Crystal record: BaHoMn2O6 (Cmmm)

The starting structure is that of BaTbMn2O6 (Cmmm), with Tb replaced by Ho.

Method
VASP relaxed the atoms and the lattice in PBE+U, with PBE PAW potentials (O, Mn_pv, Ba_sv_GW, Ho_3), a 520 eV cutoff, Gaussian smearing of 0.05 eV, U = 3.9 eV on Mn d and 4×4×3 k-points along the computed cell's own vectors. r2SCAN was run once at that geometry, with no U, from the same starting spins. The spins are collinear and spin–orbit coupling is left out, so no moment has an orbital part. An atom's moment is the part within a sphere round it, so the atoms' moments needn't add up to the cell's. In a test, such moments on V to Ni lay typically 0.2 to 0.4 μB from measured ordered moments. In a test, a search of spin orders like the one below ended with antiparallel spins for three in four known antiferromagnets, and with parallel ones for seven in eight ferromagnets.

Computing times, on virtual CPUs of a shared Intel Xeon server
Method | k-points | Work | Runs | Total CPU time
PBE+U (VASP) | 4×4×3 | 1 cell of 20 atoms, relaxed | 5 | 80 min
r2SCAN (VASP) | 4×4×3 | 1 cell of 20 atoms, fixed geometry | 1 | 30 min
A total includes any relaxation, mostly from another method's geometry, and further runs for band edges, spin states, other properties or references, whose cells and meshes can differ.

A machine-learned potential finds that the relaxed structure, once disturbed, distorts and gains about 8 meV per atom or more. The 4f electrons of Ho are frozen in the core, as in Ho³⁺, so no computed moment includes theirs. By Hund's rules the free ion has 10 μB, from spin and orbit together, and a crystal's field can lower that. In a metal, r2SCAN tends to overstate moments. The PBE+U formation energy is against the pure elements, each relaxed by the same method but with no U on Mn. It includes the fitted corrections of Wang et al. (2021) that the Materials Project uses: −0.687 eV for each O and −1.668 eV for each Mn. In a test on known compounds, such values lay typically 0.05 eV per atom from measured enthalpies, and over 0.18 in one case of ten. It doesn't show whether the crystal is stable against other compounds.

Structure
The crystal is orthorhombic (Cmmm). Its 20-atom cell in fractional coordinates:
a, b, c = 5.553, 5.553, 7.737 Å; α, β, γ = 90°, 90°, 91.61°
O 0 0.5 0.2895
O 0.2762 0.2762 0
O 0.182 0.182 0.5
O 0.5 0.5 0.3179
O 0.818 0.818 0.5
O 0.5 0 0.2895
O 0.5 0.5 0.6821
O 0 0 0.7705
O 0 0.5 0.7105
O 0.7238 0.7238 0
O 0 0 0.2295
O 0.5 0 0.7105
Mn 0.7496 0.7496 0.2594
Mn 0.2504 0.2504 0.2594
Mn 0.2504 0.2504 0.7406
Mn 0.7496 0.7496 0.7406
Ba 0.7534 0.2466 0
Ba 0.2466 0.7534 0
Ho 0.7621 0.2379 0.5
Ho 0.2379 0.7621 0.5

Spin moments in μB, without the 4f electrons of Ho, in the same order of atoms:
PBE+U: −0.06 −0.04 −0.13 −0.06 −0.13 −0.06 −0.06 −0.08 −0.06 −0.04 −0.08 −0.06 3.63 3.63 3.63 3.63 0.00 0.00 0.04 0.04
r2SCAN: 0.00 0.03 −0.06 0.01 −0.06 0.00 0.01 0.00 0.00 0.03 0.00 0.00 3.40 3.40 3.40 3.40 0.00 0.00 0.03 0.03

Results
Net spin moment of the 20-atom cell, without the 4f electrons of Ho: PBE+U gives 14.00 μB, r2SCAN gives 13.99 μB
Formation energy: PBE+U gives −2.709 eV/atom
Volume: PBE+U gives 11.92 Å³ per atom

In PBE+U the state given has parallel spins, and no gap or one of under 0.1 eV. Its spins started with sizes of 5 μB on Mn. The crystal was first relaxed from a start with parallel spins, and two other patterns of signs were then tried at that geometry. The first state is the one given. The nearest other had antiparallel spins that cancel, and lay 46 meV per atom of Mn above it. An order that wasn't tried may lie lower. The relaxation kept the symmetry of the atoms and their starting spins. Any distortions of under 0.02 Å were then averaged out.